Orthorhombic Zn3HgS3Se from first principles

This crystal was modelled from Cd3HgS3Se (Amm2; itself made from CdS by substitution) by replacing Cd by Zn.

Method
Our DFT code relaxed the cell in HSE06, with our DFT code's soft PAW datasets, plane waves to 420 eV, Gaussian smearing of 0.02 eV. A copy was also relaxed with r2SCAN (our DFT code) and r2SCAN+SOC (our DFT code).

Computing times, on virtual CPUs of a shared AMD EPYC server
Method | k-points | One run
HSE06 (our DFT code) | 6×4×4 | 80 s on 2 CPUs
r2SCAN (our DFT code) | 6×4×4 | 52 s on 1 CPU
r2SCAN+SOC (our DFT code) | 6×4×4 | 1.7 min on 1 CPU
MS0 (VASP) | 6×4×4 | not given
r2SCAN0 (our DFT code) | 4×3×3 | 1.9 min on 1 CPU
One run is the wall time to compute the 8-atom cell from scratch, at fixed geometry with those k-points, plus any analysis of its bands, orbitals and charges, which differs between methods. Semilocal runs correct the energies, forces and stresses of r2SCAN0 (our DFT code) for a coarse k-mesh, and a single run's time leaves them out.

The formation energy's elemental references include the S8 molecule.

Properties
Property | HSE06 | r2SCAN | r2SCAN+SOC
Band gap (eV) | 1.98 | 1.38 | 1.38
Formation energy (eV/atom) | −0.758 | −0.756 | −0.764
Volume per atom (Å³) | 22.15 | 21.84 | 21.77
Harmonic-mean electron mass (m_e) | n/a | 0.141 | 0.142
Harmonic-mean hole mass (m_e) | n/a | 0.32 | 0.31

In HSE06 the gap is direct. r2SCAN0 typically makes a semiconductor's gap 0.7 eV too wide. The hybrid r2SCAN0 in our DFT code disagrees on the band gap, giving 2.96 eV. LDA in the program GPAW disagrees on the band gap, giving 0.74 eV.

Stability
At 0 K, HSE06 finds no imaginary vibration at the zone centre.

Structure
data_Zn3HgS3Se
_symmetry_space_group_name_H-M 'Amm2'
_symmetry_Int_Tables_number 38
_cell_length_a 3.961
_cell_length_b 7.947
_cell_length_c 11.257
_cell_angle_alpha 90
_cell_angle_beta 90
_cell_angle_gamma 90
loop_
_atom_site_label
_atom_site_fract_x
_atom_site_fract_y
_atom_site_fract_z
S1 0.5 0.2378 0.1311
S2 0 0 0.3622
Se1 0 0 0.8738
Zn1 0 0.2441 0.2469
Zn2 0.5 0 0.0053
Hg1 0.5 0 0.5027

Hg has 4 S at 2.53 to 2.54 Å.